Computed properties of Pt8In2Sb (P4/mmm)

This crystal was derived from Pt8In2As (P4/mmm) by replacing As by Sb.

Method
The geometry is from PBE (VASP, 450 eV cutoff) under symmetry constraints. Values from the machine-learned potential PET-OMAD-S follow a separate relaxation.

Computing times, on virtual CPUs of a shared server
Method | k-points | One run
PBE (VASP) | 8×8×3 | 2.5 min on 2 CPUs
PET-OMAD-S | n/a | under 1 s on 1 CPU
One run is the wall time to compute the 11-atom cell from scratch, at fixed geometry with those k-points, plus any analysis of its bands, orbitals and charges, which differs between methods.

The density of states is a broadened average over interpolated bands, and can be 20% or more from the value at the Fermi level itself. The orbitals' densities at the program's own Fermi level add up to more than the PBE density of states. Two such values in three are over 10% too low, and some by half. A review of the runs doubts the density of states, as the average over energy may be centred away from the program's own Fermi level.

Properties
Formation energy (eV/atom): PBE gives −0.351, PET-OMAD-S gives −0.345
Volume per atom (Å³): PBE gives 17.46, PET-OMAD-S gives 16.76
Bulk modulus (GPa): PET-OMAD-S gives 194
Density of states within 0.4 eV of E_F (states/eV per atom): PBE gives 0.42

It has no band gap in PBE, and the states at the Fermi level are mainly Pt d.

Stability
At 0 K, PET-OMAD-S finds no imaginary vibration in a supercell of 44 atoms.

Structure
Tetragonal, P4/mmm (No. 123), with a = 4.049 Å, c = 11.715 Å
Sb 1b (0, 0, 1/2)
In 2h (1/2, 1/2, 0.1733)
Pt 2f (0, 1/2, 0), 4i (0, 1/2, 0.3467), 2g (0, 0, 0.1722)